CdGa3 (Cmmm)

This crystal was derived from ZnGa3 (Cmmm) by replacing Zn by Cd.

Method
PBEsol: plane-wave DFT (GPAW), gave the structure
r2SCAN: meta-GGA DFT (VASP), relaxed for itself

Computing times, on virtual CPUs of a shared Intel Xeon server
Method | k-points | One run
PBEsol (GPAW) | 8×8×13 | 67 s on 2 CPUs
r2SCAN-L (VASP) | 8×8×13 | not given
r2SCAN (VASP) | 8×8×13 | not given
One run is the wall time to compute the 4-atom cell from scratch, at fixed geometry with those k-points, plus any analysis of its bands, orbitals and charges, which differs between methods.

The Fermi velocity is from interpolated bands, which at times puts it 10 to 20% too low. The density of states is a broadened average over interpolated bands, and can be 20% or more from the value at the Fermi level itself.

Properties
Formation energy (eV/atom): PBEsol gives 0.023, r2SCAN gives 0.136
Volume per atom (Å³): PBEsol gives 18.73, r2SCAN gives 19.15
Density of states at E_F (states/eV per atom): PBEsol gives 0.34, r2SCAN gives 0.34
Mean Fermi velocity (10⁵ m/s): PBEsol gives 12.2, r2SCAN gives 12.1

It has no band gap in PBEsol, and the states at the Fermi level are mainly Ga p and Ga s. The machine-learned potential PET-OMat-S has no result, as it relaxes the parent to another structure.

Stability
In PBEsol it is unstable against its elements.

Structure
data_CdGa3
_symmetry_space_group_name_H-M 'Cmmm'
_symmetry_Int_Tables_number 65
_cell_length_a 5.994
_cell_length_b 8.587
_cell_length_c 2.911
_cell_angle_alpha 90
_cell_angle_beta 90
_cell_angle_gamma 90
loop_
_atom_site_label
_atom_site_fract_x
_atom_site_fract_y
_atom_site_fract_z
Cd1 0 0 0
Ga1 0 0.5 0
Ga2 0.25 0.25 0.5